Relaxed structures: InNiSb

Films of InNiSb with (110) faces were cut to different thicknesses. Each has the bulk's composition, and bare surfaces. Indices refer to the conventional cell of the ordered crystal (F-43m). The in-plane lattice was held at the bulk's, and all atoms relaxed.

The (110) surface of InNiSb (F-43m), 4.4 Å film, relaxed in r2SCAN (our DFT code):
6
Lattice="6.2177 0 0 0 4.3966 0 0 0 15.187" pbc="T T F"
In 4.653 0 6.419
Sb 1.592 0 6.529
Ni 3.082 2.198 6.662
Ni 6.19 0 8.525
Sb 4.701 2.198 8.658
In 1.544 2.198 8.768

The (110) surface of InNiSb (F-43m), 4.4 Å film, relaxed in PBEsol (our DFT code):
6
Lattice="6.1858 0 0 0 4.374 0 0 0 15.187" pbc="T T F"
In 4.626 0 6.41
Sb 1.593 0 6.539
Ni 3.06 2.187 6.674
Ni 6.153 0 8.513
Sb 4.685 2.187 8.648
In 1.533 2.187 8.777

The (110) surface of InNiSb (F-43m), 4.4 Å film, relaxed in LDA (SIESTA):
6
Lattice="6.1493 0 0 0 4.3482 0 0 0 15.187" pbc="T T F"
In 4.599 0 6.414
Sb 1.58 0 6.527
Ni 3.045 2.174 6.693
Ni 6.12 0 8.494
Sb 4.655 2.174 8.66
In 1.524 2.174 8.773

The (110) surface of InNiSb (F-43m), 6.6 Å film, relaxed in r2SCAN (our DFT code):
9
Lattice="6.2177 0 0 0 4.3966 0 0 0 17.374" pbc="T T F"
Sb 1.58 0 6.376
In 4.682 0 6.454
Ni 3.071 2.198 6.71
Ni 0.054 0 8.687
In 1.471 2.198 8.687
Sb 4.68 2.198 8.687
Ni 3.071 2.198 10.664
In 4.682 0 10.92
Sb 1.58 0 10.998

The (110) surface of InNiSb (F-43m), 6.6 Å film, relaxed in PBEsol (our DFT code):
9
Lattice="6.1858 0 0 0 4.374 0 0 0 17.374" pbc="T T F"
Sb 1.582 0 6.406
In 4.659 0 6.456
Ni 3.052 2.187 6.712
Ni 0.046 0 8.687
In 1.462 2.187 8.687
Sb 4.65 2.187 8.687
Ni 3.052 2.187 10.663
In 4.659 0 10.918
Sb 1.582 0 10.968

The (110) surface of InNiSb (F-43m), 6.6 Å film, relaxed in LDA (SIESTA):
9
Lattice="6.1493 0 0 0 4.3482 0 0 0 17.374" pbc="T T F"
Sb 1.566 0 6.405
In 4.635 0 6.456
Ni 3.036 2.174 6.735
Ni 0.044 0 8.687
In 1.453 2.174 8.687
Sb 4.627 2.174 8.687
Ni 3.036 2.174 10.639
In 4.635 0 10.918
Sb 1.566 0 10.969

The (110) surface of InNiSb (F-43m), 8.7 Å film, relaxed in r2SCAN (our DFT code):
12
Lattice="6.2177 0 0 0 4.3966 0 0 0 19.561" pbc="T T F"
In 4.7 0 6.334
Sb 1.564 0 6.49
Ni 3.069 2.198 6.691
Sb 4.688 2.198 8.634
In 1.503 2.198 8.699
Ni 0.02 0 8.78
Ni 3.129 2.198 10.781
Sb 1.579 0 10.927
In 4.612 0 10.862
Ni 6.178 0 12.87
Sb 4.673 2.198 13.071
In 1.591 2.198 13.227

The (110) surface of InNiSb (F-43m), 8.7 Å film, relaxed in PBEsol (our DFT code):
12
Lattice="6.1858 0 0 0 4.374 0 0 0 19.561" pbc="T T F"
In 4.674 0 6.349
Sb 1.569 0 6.52
Ni 3.049 2.187 6.706
Sb 4.662 2.187 8.64
In 1.494 2.187 8.713
Ni 0.016 0 8.776
In 4.587 0 10.848
Ni 3.109 2.187 10.785
Sb 1.569 0 10.921
Ni 6.142 0 12.855
Sb 4.662 2.187 13.041
In 1.581 2.187 13.212

The (110) surface of InNiSb (F-43m), 8.7 Å film, relaxed in LDA (SIESTA):
12
Lattice="6.1493 0 0 0 4.3482 0 0 0 19.561" pbc="T T F"
In 4.648 0 6.354
Sb 1.556 0 6.529
Ni 3.036 2.174 6.736
In 1.483 2.174 8.717
Sb 4.637 2.174 8.651
Ni 0.012 0 8.79
In 4.558 0 10.844
Ni 3.087 2.174 10.771
Sb 1.562 0 10.91
Ni 6.111 0 12.825
Sb 4.631 2.174 13.032
In 1.574 2.174 13.207

The (110) surface of InNiSb (F-43m), 10.9 Å film, relaxed in r2SCAN (our DFT code):
15
Lattice="6.2177 0 0 0 4.3966 0 0 0 21.748" pbc="T T F"
Sb 1.558 0 6.41
In 4.703 0 6.371
Ni 3.071 2.198 6.688
Ni 0.027 0 8.747
In 1.504 2.198 8.667
Sb 4.671 2.198 8.659
Sb 1.565 0 10.874
In 4.664 0 10.874
Ni 3.116 2.198 10.874
Ni 0.027 0 13.002
In 1.504 2.198 13.081
Sb 4.671 2.198 13.089
Ni 3.071 2.198 15.06
Sb 1.558 0 15.338
In 4.703 0 15.377

The (110) surface of InNiSb (F-43m), 10.9 Å film, relaxed in PBEsol (our DFT code):
15
Lattice="6.1858 0 0 0 4.374 0 0 0 21.748" pbc="T T F"
Sb 1.557 0 6.446
In 4.677 0 6.395
Ni 3.053 2.187 6.708
In 1.497 2.187 8.689
Sb 4.646 2.187 8.674
Ni 0.025 0 8.752
Sb 1.557 0 10.874
In 4.64 0 10.874
Ni 3.099 2.187 10.874
Ni 0.025 0 12.996
In 1.497 2.187 13.059
Sb 4.646 2.187 13.074
Ni 3.053 2.187 15.04
Sb 1.557 0 15.302
In 4.677 0 15.353

The (110) surface of InNiSb (F-43m), 10.9 Å film, relaxed in LDA (SIESTA):
15
Lattice="6.1493 0 0 0 4.3482 0 0 0 21.748" pbc="T T F"
In 4.655 0 6.406
Sb 1.547 0 6.465
Ni 3.041 2.174 6.747
In 1.487 2.174 8.7
Sb 4.621 2.174 8.688
Ni 0.022 0 8.776
Sb 1.546 0 10.874
In 4.603 0 10.874
Ni 3.076 2.174 10.874
Ni 0.022 0 12.972
In 1.487 2.174 13.048
Sb 4.621 2.174 13.06
Ni 3.041 2.174 15.001
Sb 1.547 0 15.283
In 4.655 0 15.342
